Relaxed structures: TiW2

In TiW2, every W atom was replaced by Nb or Mo. Each began in the structure of TiW2, and the atoms and the lattice relaxed within its symmetry.

TiW2 (Fd-3m), relaxed in BLYP (VASP):
{"group": "Fd-3m", "origin": 2, "cell": {"a": 7.566}, "sites": [["Ti", "8a", 0.125, 0.125, 0.125], ["W", "16d", 0, 0, 0.5]]}

TiW2 (Fd-3m), relaxed in TPSS (VASP):
{"group": "Fd-3m", "origin": 2, "cell": {"a": 7.449}, "sites": [["Ti", "8a", 0.125, 0.125, 0.125], ["W", "16d", 0, 0, 0.5]]}

TiW2 (Fd-3m), relaxed in optB88-vdW (CP2K):
{"group": "Fd-3m", "origin": 2, "cell": {"a": 7.462}, "sites": [["Ti", "8a", 0.125, 0.125, 0.125], ["W", "16d", 0, 0, 0.5]]}

TiNb2 (Fd-3m), relaxed in r2SCAN (our DFT code):
{"group": "Fd-3m", "origin": 2, "cell": {"a": 7.649}, "sites": [["Nb", "16d", 0, 0, 0.5], ["Ti", "8a", 0.125, 0.125, 0.125]]}

TiNb2 (Fd-3m), relaxed in PBEsol (our DFT code):
{"group": "Fd-3m", "origin": 2, "cell": {"a": 7.584}, "sites": [["Nb", "16d", 0, 0, 0.5], ["Ti", "8a", 0.125, 0.125, 0.125]]}

TiNb2 (Fd-3m), relaxed in BLYP (VASP):
{"group": "Fd-3m", "origin": 2, "cell": {"a": 7.768}, "sites": [["Nb", "16d", 0, 0, 0.5], ["Ti", "8a", 0.125, 0.125, 0.125]]}

TiNb2 (Fd-3m), relaxed in TPSS (VASP):
{"group": "Fd-3m", "origin": 2, "cell": {"a": 7.632}, "sites": [["Nb", "16d", 0, 0, 0.5], ["Ti", "8a", 0.125, 0.125, 0.125]]}

TiMo2 (Fd-3m), relaxed in BLYP (VASP):
{"group": "Fd-3m", "origin": 2, "cell": {"a": 7.505}, "sites": [["Mo", "16d", 0, 0, 0.5], ["Ti", "8a", 0.125, 0.125, 0.125]]}

TiMo2 (Fd-3m), relaxed in TPSS (VASP):
{"group": "Fd-3m", "origin": 2, "cell": {"a": 7.385}, "sites": [["Mo", "16d", 0, 0, 0.5], ["Ti", "8a", 0.125, 0.125, 0.125]]}

TiMo2 (Fd-3m), relaxed in optB88-vdW (CP2K):
{"group": "Fd-3m", "origin": 2, "cell": {"a": 7.408}, "sites": [["Mo", "16d", 0, 0, 0.5], ["Ti", "8a", 0.125, 0.125, 0.125]]}

TiNb2 (Fd-3m), held on the lattice of TiW2, relaxed in r2SCAN (our DFT code):
{"group": "Fd-3m", "origin": 2, "cell": {"a": 7.439}, "sites": [["Nb", "16d", 0, 0, 0.5], ["Ti", "8a", 0.125, 0.125, 0.125]]}

TiNb2 (Fd-3m), held on the lattice of TiW2, relaxed in PBEsol (our DFT code):
{"group": "Fd-3m", "origin": 2, "cell": {"a": 7.398}, "sites": [["Nb", "16d", 0, 0, 0.5], ["Ti", "8a", 0.125, 0.125, 0.125]]}

TiNb2 (Fd-3m), held on the lattice of TiW2, relaxed in BLYP (VASP):
{"group": "Fd-3m", "origin": 2, "cell": {"a": 7.566}, "sites": [["Nb", "16d", 0, 0, 0.5], ["Ti", "8a", 0.125, 0.125, 0.125]]}

TiNb2 (Fd-3m), held on the lattice of TiW2, relaxed in TPSS (VASP):
{"group": "Fd-3m", "origin": 2, "cell": {"a": 7.449}, "sites": [["Nb", "16d", 0, 0, 0.5], ["Ti", "8a", 0.125, 0.125, 0.125]]}
